Relaxed structures: MnAu5Zn2

One point defect at a time was put into MnAu5Zn2: Mn vacancy; Mn-on-Zn antisite; Au vacancy (site 1 of 3). The perfect cell has 32 atoms. Its lattice was held, and the atoms relaxed.

MnAu5Zn2 (Pbam), spin-polarized, relaxed in r2SCAN:
{"group": "Pbam", "cell": {"a": 5.643, "b": 11.24, "c": 4.128}, "sites": [["Au", "2c", 0, 0.5, 0], ["Au", "4g", 0.0347, 0.2438, 0], ["Au", "4h", 0.2158, 0.8872, 0.5], ["Mn", "2a", 0, 0, 0], ["Zn", "4h", 0.2194, 0.632, 0.5]]}

MnAu5Zn2 (Pbam), spin-polarized, relaxed in PBEsol:
{"group": "Pbam", "cell": {"a": 5.627, "b": 11.181, "c": 4.026}, "sites": [["Au", "2c", 0, 0.5, 0], ["Au", "4g", 0.029, 0.2448, 0], ["Au", "4h", 0.2183, 0.8858, 0.5], ["Mn", "2a", 0, 0, 0], ["Zn", "4h", 0.2257, 0.6298, 0.5]]}

A neutral Mn vacancy in MnAu5Zn2 (Pbam), 32-atom cell, spin-polarized, relaxed in r2SCAN:
{"group": "C2/m", "cell": {"a": 11.286, "b": 8.257, "c": 11.24, "beta": 90.0}, "sites": [["Au", "2c", 0, 0, 0.5], ["Au", "2d", 0, 0.5, 0.5], ["Au", "4i", 0.0155, 0.5, 0.2423], ["Au", "4i", 0.0182, 0, 0.2381], ["Au", "4i", 0.2314, 0, 0.7461], ["Au", "4i", 0.2325, 0.5, 0.7446], ["Au", "4i", 0.249, 0.5, 0.9986], ["Au", "8j", 0.1005, 0.2397, 0.8961], ["Au", "8j", 0.1411, 0.2502, 0.387], ["Mn", "2b", 0, 0.5, 0], ["Mn", "4i", 0.2499, 0, 0.5001], ["Zn", "8j", 0.1097, 0.2495, 0.6354], ["Zn", "8j", 0.1434, 0.2466, 0.1321]]}

A neutral Mn vacancy in MnAu5Zn2 (Pbam), 32-atom cell, spin-polarized, relaxed in PBEsol:
{"group": "C2/m", "cell": {"a": 11.254, "b": 8.053, "c": 11.181, "beta": 90.0}, "sites": [["Au", "2c", 0, 0, 0.5], ["Au", "2d", 0, 0.5, 0.5], ["Au", "4i", 0.0128, 0.5, 0.2421], ["Au", "4i", 0.015, 0, 0.2406], ["Au", "4i", 0.2341, 0, 0.7456], ["Au", "4i", 0.2359, 0.5, 0.7457], ["Au", "4i", 0.2471, 0.5, 0], ["Au", "8j", 0.1043, 0.2415, 0.8928], ["Au", "8j", 0.1396, 0.2506, 0.3855], ["Mn", "2b", 0, 0.5, 0], ["Mn", "4i", 0.2498, 0, 0.4996], ["Zn", "8j", 0.1127, 0.2504, 0.6321], ["Zn", "8j", 0.1389, 0.2463, 0.13]]}

A neutral Mn-on-Zn antisite in MnAu5Zn2 (Pbam), 32-atom cell, spin-polarized, relaxed in r2SCAN:
32
Lattice="-5.6429 0 -4.1284 5.6429 0 -4.1284 0 -11.2398 0" pbc="T T T"
Au -1.188 -9.976 -6.193
Zn 1.61 -9.748 -6.193
Zn -1.216 -7.097 -6.193
Au 1.606 -6.876 -6.193
Au -1.619 -4.357 -6.193
Mn 1.168 -4.112 -6.193
Zn -1.571 -1.488 -6.193
Au 1.205 -1.246 -6.193
Au 5.423 -2.727 -4.152
Mn 0.012 -11.232 -4.114
Au -5.427 -8.493 -4.121
Au 0.216 -8.493 -4.136
Au -2.603 -8.368 -4.131
Au 3.04 -8.368 -4.126
Mn -2.822 -5.635 -4.139
Au 0 -5.611 -4.102
Mn 2.821 -5.635 -4.118
Au -3.038 -2.887 -4.134
Au 2.605 -2.887 -4.122
Au -0.22 -2.727 -4.105
Au -2.803 -0.01 -4.134
Au 2.84 -0.01 -4.123
Au -1.208 -9.956 -2.064
Zn 1.606 -9.761 -2.064
Zn -1.244 -7.112 -2.064
Au 1.613 -6.915 -2.064
Au -1.653 -4.369 -2.064
Zn 1.232 -4.147 -2.064
Zn -1.618 -1.482 -2.064
Au 1.222 -1.271 -2.064
Mn 0.012 -11.232 -0.015
Au 0 -5.611 -0.026

A neutral Mn-on-Zn antisite in MnAu5Zn2 (Pbam), 32-atom cell, spin-polarized, relaxed in PBEsol:
32
Lattice="-5.6269 0 -4.0264 5.6269 0 -4.0264 0 -11.1807 0" pbc="T T T"
Au -1.208 -9.908 -6.04
Zn 1.561 -9.724 -6.04
Zn -1.245 -7.041 -6.04
Au 1.599 -6.844 -6.04
Au -1.576 -4.309 -6.04
Mn 1.202 -4.108 -6.04
Zn -1.544 -1.452 -6.04
Au 1.212 -1.269 -6.04
Au 5.438 -2.726 -4.05
Mn 0.008 -11.175 -4.016
Au -5.447 -8.438 -4.021
Au 0.18 -8.438 -4.032
Au -2.633 -8.334 -4.024
Au 2.994 -8.334 -4.029
Mn -2.804 -5.601 -4.04
Au 0.007 -5.58 -4.012
Mn 2.822 -5.601 -4.013
Au -3.002 -2.866 -4.03
Au 2.625 -2.866 -4.023
Au -0.189 -2.726 -4.003
Au -2.804 -0.009 -4.028
Au 2.823 -0.009 -4.024
Au -1.223 -9.895 -2.013
Zn 1.559 -9.734 -2.013
Zn -1.263 -7.046 -2.013
Au 1.599 -6.887 -2.013
Au -1.636 -4.335 -2.013
Zn 1.272 -4.153 -2.013
Zn -1.573 -1.449 -2.013
Au 1.231 -1.278 -2.013
Mn 0.008 -11.175 -0.011
Au 0.007 -5.58 -0.014

A neutral Au vacancy (site 1 of 3) in MnAu5Zn2 (Pbam), 32-atom cell, spin-polarized, relaxed in r2SCAN:
{"group": "C2/m", "cell": {"a": 11.286, "b": 8.257, "c": 11.24, "beta": 90.0}, "sites": [["Au", "2d", 0, 0.5, 0.5], ["Au", "4i", 0.0163, 0, 0.2598], ["Au", "4i", 0.0203, 0.5, 0.2431], ["Au", "4i", 0.2297, 0, 0.743], ["Au", "4i", 0.2336, 0.5, 0.7411], ["Au", "4i", 0.2477, 0, 0.0019], ["Au", "8j", 0.1052, 0.2495, 0.8855], ["Au", "8j", 0.1383, 0.2489, 0.3919], ["Mn", "2a", 0, 0, 0], ["Mn", "2b", 0, 0.5, 0], ["Mn", "4i", 0.2443, 0, 0.5013], ["Zn", "8j", 0.108, 0.2481, 0.63], ["Zn", "8j", 0.1422, 0.2494, 0.1337]]}

A neutral Au vacancy (site 1 of 3) in MnAu5Zn2 (Pbam), 32-atom cell, spin-polarized, relaxed in PBEsol:
{"group": "C2/m", "cell": {"a": 11.254, "b": 8.053, "c": 11.181, "beta": 90.0}, "sites": [["Au", "2d", 0, 0.5, 0.5], ["Au", "4i", 0.0141, 0, 0.2571], ["Au", "4i", 0.017, 0.5, 0.2447], ["Au", "4i", 0.233, 0, 0.743], ["Au", "4i", 0.2357, 0.5, 0.7426], ["Au", "4i", 0.2495, 0, 0.0005], ["Au", "8j", 0.107, 0.2492, 0.8841], ["Au", "8j", 0.1376, 0.2476, 0.3896], ["Mn", "2a", 0, 0, 0], ["Mn", "2b", 0, 0.5, 0], ["Mn", "4i", 0.2472, 0, 0.5007], ["Zn", "8j", 0.1105, 0.2459, 0.627], ["Zn", "8j", 0.1385, 0.2489, 0.1312]]}
